Relaxed structures: RbHS

Films of RbHS with (11-20) faces were cut to different thicknesses. Each has the bulk's composition, and bare surfaces. Indices refer to the conventional cell of the ordered crystal (R3m). The in-plane lattice was held at the bulk's, and all atoms relaxed.

RbHS (R3m), relaxed in HSE06:
{"group": "R3m", "cell": {"a": 5.224, "c": 10.387}, "sites": [["H", "3a", 0, 0, 0.3741], ["Rb", "3a", 0, 0, 0.9993], ["S", "3a", 0, 0, 0.5034]]}

RbHS (R3m), relaxed in r2SCAN+D3(BJ):
{"group": "R3m", "cell": {"a": 5.182, "c": 9.928}, "sites": [["H", "3a", 0, 0, 0.3693], ["Rb", "3a", 0, 0, 0.0027], ["S", "3a", 0, 0, 0.5048]]}

The (11-20) surface of RbHS (R3m), 7.7 Å film, relaxed in HSE06:
9
Lattice="4.5912 0.0569 0 -1.4426 6.8059 0 0 0 18.1528" pbc="T T F"
H -0.206 6.544 5.954
Rb 1.505 3.319 6.629
S 0.96 6.778 6.583
H 3.007 2.215 9.076
S 3.808 3.294 9.076
Rb -1.334 6.577 9.076
Rb 1.505 3.319 11.524
S 0.96 6.778 11.57
H -0.206 6.544 12.199

The (11-20) surface of RbHS (R3m), 7.7 Å film, relaxed in PBEsol:
9
Lattice="4.4636 0.0004 0 -1.4845 6.6534 0 0 0 18.1528" pbc="T T F"
H -0.291 6.393 6.008
Rb 1.41 3.217 6.648
S 0.903 6.621 6.62
H 2.84 2.065 9.076
S 3.653 3.156 9.076
Rb -1.36 6.434 9.076
Rb 1.41 3.217 11.505
S 0.903 6.621 11.533
H -0.291 6.393 12.145

The (11-20) surface of RbHS (R3m), 7.7 Å film, relaxed in r2SCAN:
9
Lattice="4.5336 0.0188 0 -1.4803 6.7454 0 0 0 18.1528" pbc="T T F"
H -0.243 6.477 5.976
Rb 1.437 3.262 6.609
S 0.934 6.705 6.586
H 2.899 2.157 9.076
S 3.718 3.224 9.076
Rb -1.371 6.533 9.076
Rb 1.437 3.262 11.544
S 0.934 6.705 11.567
H -0.243 6.477 12.177

The (11-20) surface of RbHS (R3m), 7.7 Å film, relaxed in r2SCAN+D3(BJ):
9
Lattice="4.4616 -0.024 0 -1.5202 6.6666 0 0 0 18.1528" pbc="T T F"
H -0.302 6.386 5.974
Rb 1.371 3.199 6.586
S 0.885 6.612 6.566
H 2.792 2.092 9.076
S 3.626 3.147 9.076
Rb -1.395 6.466 9.076
Rb 1.371 3.199 11.567
S 0.885 6.612 11.586
H -0.302 6.386 12.179

The (11-20) surface of RbHS (R3m), 10.3 Å film, relaxed in HSE06:
12
Lattice="4.5912 0.0569 0 -1.4426 6.8059 0 0 0 20.7293" pbc="T T F"
H -0.221 6.585 5.904
Rb 1.537 3.376 6.64
S 0.933 6.826 6.551
Rb -1.403 6.642 9.001
H 2.958 2.35 9.094
S 3.866 3.342 9.094
H -0.059 5.725 11.635
S 0.849 6.716 11.635
Rb 1.614 3.268 11.728
Rb 3.111 6.807 14.089
S -0.641 3.395 14.179
H 2.796 3.21 14.825

The (11-20) surface of RbHS (R3m), 10.3 Å film, relaxed in PBEsol (doubtful: this method may have relaxed the cell to another structure than the given one):
12
Lattice="4.4636 0.0004 0 -1.4845 6.6534 0 0 0 20.7293" pbc="T T F"
H -0.354 6.607 6.192
Rb 1.361 3.408 6.642
S 2.373 0.155 6.708
H 2.968 2.027 8.453
S 3.663 3.069 9.006
Rb -1.418 6.382 9.192
Rb 1.556 3.056 11.537
S 0.689 6.396 11.723
H -0.006 5.353 12.276
S -0.601 3.481 14.021
Rb 4.335 0.082 14.087
H 2.62 3.281 14.537

The (11-20) surface of RbHS (R3m), 10.3 Å film, relaxed in r2SCAN:
12
Lattice="4.5336 0.0188 0 -1.4803 6.7454 0 0 0 20.7293" pbc="T T F"
H -0.274 6.527 5.939
Rb 1.487 3.328 6.617
S 0.899 6.754 6.557
Rb -1.435 6.589 9.019
H 2.869 2.285 9.071
S 3.79 3.265 9.095
S 0.783 6.629 11.634
Rb 1.572 3.226 11.71
H -0.137 5.648 11.658
Rb 3.014 6.71 14.112
S -0.627 3.372 14.172
H 2.733 3.164 14.79

The (11-20) surface of RbHS (R3m), 10.3 Å film, relaxed in r2SCAN+D3(BJ):
12
Lattice="4.4616 -0.024 0 -1.5202 6.6666 0 0 0 20.7293" pbc="T T F"
H -0.346 6.437 5.941
S 2.361 -0.009 6.538
Rb 1.437 3.267 6.599
Rb -1.467 6.518 9.023
H 2.777 2.218 9.078
S 3.709 3.187 9.101
S 0.718 6.533 11.628
Rb 1.523 3.172 11.707
H -0.214 5.564 11.652
Rb 2.908 6.589 14.13
S -0.63 3.336 14.191
H 2.645 3.092 14.788

The (11-20) surface of RbHS (R3m), 12.9 Å film, relaxed in HSE06:
15
Lattice="4.5912 0.0569 0 -1.4426 6.8059 0 0 0 23.3057" pbc="T T F"
H -0.218 6.618 5.904
S 2.383 0.056 6.541
Rb 1.525 3.409 6.609
H 2.958 2.36 9.045
Rb -1.386 6.669 9.003
S 3.848 3.366 9.056
Rb 1.548 3.305 11.653
H -0.123 5.878 11.653
S 0.908 6.74 11.653
H 2.958 2.36 14.26
S 3.848 3.366 14.25
Rb -1.386 6.669 14.303
Rb 1.525 3.409 16.697
S 2.383 0.056 16.764
H -0.218 6.618 17.401

The (11-20) surface of RbHS (R3m), 12.9 Å film, relaxed in PBEsol (doubtful: this method may have relaxed the cell to another structure than the given one):
15
Lattice="4.4636 0.0004 0 -1.4845 6.6534 0 0 0 23.3057" pbc="T T F"
H 1.183 0.03 6.093
S 2.394 0.244 6.674
Rb 1.344 3.475 6.698
H 2.903 2.134 8.61
S 3.648 3.17 9.098
Rb -1.389 6.488 9.114
Rb 1.476 2.979 11.653
H -0.217 5.421 11.653
S 0.798 6.325 11.653
S 3.648 3.17 14.208
Rb -1.389 6.488 14.191
H 2.903 2.134 14.696
S 2.394 0.244 16.632
Rb 1.344 3.475 16.607
H 1.183 0.03 17.213

The (11-20) surface of RbHS (R3m), 12.9 Å film, relaxed in r2SCAN:
15
Lattice="4.5336 0.0188 0 -1.4803 6.7454 0 0 0 23.3057" pbc="T T F"
H -0.266 6.562 5.947
S 2.392 0.052 6.554
Rb 1.471 3.366 6.593
H 2.865 2.3 9.024
Rb -1.415 6.622 9.024
S 3.769 3.295 9.065
Rb 1.51 3.249 11.653
H -0.183 5.773 11.653
S 0.841 6.645 11.653
S 3.769 3.295 14.241
H 2.865 2.3 14.281
Rb -1.415 6.622 14.281
Rb 1.471 3.366 16.713
S 2.392 0.052 16.752
H -0.266 6.562 17.359

The (11-20) surface of RbHS (R3m), 12.9 Å film, relaxed in r2SCAN+D3(BJ):
15
Lattice="4.4616 -0.024 0 -1.5202 6.6666 0 0 0 23.3057" pbc="T T F"
H -0.335 6.463 5.959
S 2.375 0.031 6.542
Rb 1.416 3.301 6.578
H 2.77 2.235 9.037
Rb -1.444 6.554 9.034
S 3.685 3.22 9.072
Rb 1.457 3.2 11.653
H -0.248 5.688 11.653
S 0.778 6.557 11.653
S 3.685 3.22 14.234
H 2.77 2.235 14.269
Rb -1.444 6.554 14.272
Rb 1.416 3.301 16.728
S 2.375 0.031 16.763
H -0.335 6.463 17.347

The (11-20) surface of RbHS (R3m), 15.5 Å film, relaxed in HSE06:
18
Lattice="4.5912 0.0569 0 -1.4426 6.8059 0 0 0 25.8821" pbc="T T F"
H -0.216 6.642 5.877
S 2.383 0.077 6.519
Rb 1.527 3.43 6.595
H 2.959 2.382 9.033
S 3.851 3.387 9.046
Rb -1.39 6.689 8.977
Rb 1.561 3.324 11.648
H -0.124 5.874 11.627
S 0.89 6.757 11.618
Rb 3.136 6.755 14.234
H 2.893 2.5 14.255
S -0.685 3.325 14.264
H -0.058 5.757 16.849
S 0.835 6.761 16.837
Rb 1.627 3.315 16.905
Rb 4.543 0.056 19.287
S -0.634 3.451 19.363
H 2.8 3.268 20.006

The (11-20) surface of RbHS (R3m), 15.5 Å film, relaxed in PBEsol (doubtful: this method may have relaxed the cell to another structure than the given one):
18
Lattice="4.4636 0.0004 0 -1.4845 6.6534 0 0 0 25.8821" pbc="T T F"
H 1.161 0.093 6.174
S 2.394 0.303 6.708
Rb 1.351 3.547 6.667
H 2.947 2.171 8.497
S 3.649 3.215 9.038
Rb -1.387 6.532 9.18
Rb 1.475 3.055 11.563
S 0.78 6.403 11.741
H -0.224 5.491 11.82
H 2.75 2.164 14.062
S 3.754 3.077 14.141
Rb 2.964 6.382 14.319
Rb 1.587 3.206 16.702
S 0.675 6.541 16.844
H -0.027 5.498 17.385
Rb 4.325 0.221 19.215
S -0.58 3.629 19.174
H 2.651 3.419 19.709

The (11-20) surface of RbHS (R3m), 15.5 Å film, relaxed in r2SCAN:
18
Lattice="4.5336 0.0188 0 -1.4803 6.7454 0 0 0 25.8821" pbc="T T F"
H -0.267 6.585 5.922
S 2.388 0.071 6.534
Rb 1.478 3.387 6.585
H 2.869 2.329 9.029
Rb -1.423 6.646 9.001
S 3.778 3.319 9.06
H -0.19 5.78 11.624
S 0.822 6.666 11.624
Rb 1.528 3.276 11.654
Rb 3.054 6.658 14.229
H 2.817 2.416 14.258
S -0.705 3.284 14.258
S 0.771 6.683 16.822
Rb 1.584 3.282 16.881
H -0.138 5.692 16.854
Rb 4.485 0.024 19.297
S -0.619 3.435 19.348
H 2.739 3.222 19.96

The (11-20) surface of RbHS (R3m), 15.5 Å film, relaxed in r2SCAN+D3(BJ):
18
Lattice="4.4616 -0.024 0 -1.5202 6.6666 0 0 0 25.8821" pbc="T T F"
H -0.338 6.483 5.934
S 2.369 0.043 6.526
Rb 1.427 3.317 6.578
Rb -1.453 6.575 9.013
H 2.776 2.262 9.055
S 3.696 3.242 9.076
H -0.26 5.699 11.628
S 0.754 6.581 11.624
Rb 1.481 3.232 11.661
Rb 2.951 6.553 14.221
H 2.731 2.354 14.255
S -0.717 3.26 14.258
H -0.215 5.607 16.827
S 0.705 6.587 16.806
Rb 1.538 3.229 16.869
Rb 2.898 6.639 19.305
S -0.622 3.388 19.356
H 2.652 3.138 19.948
